Crystal record: Fe2SnSi3 (I4mm)

Fe2SnSi3 was derived from FeSi2 (P4/mmm) by replacing 25% of the Si by Sn in an ordered pattern.

We optimised the atoms and lattice with plane-wave r2SCAN in our DFT code, keeping the symmetry. For comparison we relaxed it with PBEsol (our DFT code) and the machine-learned potential PET-OMat-S.

Computing times, on virtual CPUs of a shared AMD EPYC server
Method | k-points | One run
r2SCAN (our DFT code) | 10×10×10 | 2.5 min on 1 CPU
PBEsol (our DFT code) | 10×10×10 | 83 s on 1 CPU
LAK (VASP) | 10×10×10 | not given
RPA@PBEsol (VASP) | n/a | not given
PET-OMat-S | n/a | under 1 s on 1 CPU
PBEsol+DMFT (w2dynamics) | 10×10×10 | not given
One run is the wall time to compute the 6-atom cell from scratch, at fixed geometry with those k-points, plus any analysis of its bands, orbitals and charges, which differs between methods. The RPA's time for a cell covers about twenty starts of its program, on the primitive cell and several k-meshes, which count as one run. DMFT's k-points and times are for primitive cells, which can have fewer atoms, and one run covers its bands and all the iterations of its loop.

r2SCAN tends to overstate a metal's moments. The density of states is a broadened average over interpolated bands, and can be 20% or more from the value at the Fermi level itself. The spins were started parallel, and another order may lie lower.

{"space_group": "I4mm (No. 107)", "abc_angstrom": [4.014, 4.014, 10.644], "angles": [90, 90, 90], "sites": [["Sn", "2a", 0, 0, 0.1481], ["Si", "2a", 0, 0, 0.6245], ["Si", "2a", 0, 0, 0.3826], ["Si", "2a", 0, 0, 0.8622], ["Fe", "4b", 0, 0.5, 0.4913]]}

At 0 K, r2SCAN finds no imaginary vibration at the zone centre. In r2SCAN it is unstable against its elements. The RPA's numerical error is about 5 meV per atom in a crystal with a clear gap and 15 in one without (40 in a magnetic metal), or at times three times that, so it doesn't resolve smaller differences. Its formation energies count from magnetic elements whose own energies can be 0.1 to 0.2 eV per atom off. In RPA@PBEsol (VASP), at the r2SCAN geometry and so with some strain energy, this crystal's formation energy from the elements is −0.070 eV/atom, and its energy of mixing from FeSi2 and FeSn2 in the P4/mmm structure is 104.3 meV/atom.

Formation energy (eV/atom): r2SCAN gives 0.042, PBEsol gives −0.269, PET-OMat-S gives −0.155
Spin moment per atom (μB): r2SCAN gives 0.35, PBEsol gives 0.04
Volume per atom (Å³): r2SCAN gives 14.29, PBEsol gives 13.74, PET-OMat-S gives 14.20
Bulk modulus (GPa): PBEsol gives 160, PET-OMat-S gives 136
Density of states within 0.4 eV of E_F (states/eV per atom): r2SCAN gives 0.43, PBEsol gives 0.50
Shear modulus (GPa): PBEsol gives 94, PET-OMat-S gives 78

It has no band gap in r2SCAN, and the states at the Fermi level are mainly Fe d and Si p. Dynamical mean-field theory (PBEsol+DMFT in w2dynamics; U = 6.6 eV and J = 0.82 eV on Fe d) describes the paramagnet at 600 K. Such results depend on U and J. The paramagnet is a Fermi liquid. It has a mass enhancement of 1.5 and no large unscreened d moment.